Computed properties of Ir4ZrGa3 (Im-3m)

This crystal was built from IrGa (Pm-3m) by replacing 25% of the Ga by Al in an ordered pattern, then replacing Al by Zr.

How was it computed?
The geometry is from PBEsol (Quantum ESPRESSO, 50 Ry cutoff) under symmetry constraints. Values from the machine-learned potential PET-MAD-S 1.6, LAK (VASP) and PBE (VASP) follow a separate relaxation.

Computing times, on virtual CPUs of a shared server
Method | k-points | One run
PBEsol (Quantum ESPRESSO) | 8×8×8 | 2.6 min on 2 CPUs
PBE (VASP) | 8×8×8 | not given
LAK (VASP) | 8×8×8 | not given
PET-MAD-S 1.6 | n/a | under 1 s on 1 CPU
One run is the wall time to compute the 8-atom cell from scratch, at fixed geometry with those k-points, plus any analysis of its bands, orbitals and charges, which differs between methods.

A machine-learned potential finds that this structure, once disturbed, distorts and gains at least 55 meV per atom. The density of states is a broadened average over interpolated bands, and can be 20% or more from the value at the Fermi level itself.

Where are the atoms?
The crystal is cubic (Im-3m). Its primitive cell in POSCAR format:
Ir4ZrGa3
1.0
3.0848 3.0848 -3.0848
3.0848 -3.0848 3.0848
3.0848 -3.0848 -3.0848
Zr Ga Ir
1 3 4
Direct
0 0 0
0 0.5 0.5
0.5 0 0.5
0.5 0.5 0
0.5 0.5 0.5
0.5 0 0
0 0.5 0
0 0 0.5

What does the calculation predict?
Method | Formation energy (eV/atom) | Volume per atom (Å³) | Density of states at E_F (states/eV per atom)
PBEsol | −0.496 | 14.68 | 0.61
PET-MAD-S 1.6 | −0.568 | 15.00 | n/a
LAK | −0.575 | 15.34 | 0.64
PBE | −0.480 | 15.27 | 0.64

It has no band gap in PBEsol, and the states at the Fermi level are mainly Ir d.

What is known of its stability?
At 0 K, PET-MAD-S 1.6 finds it unstable against strain.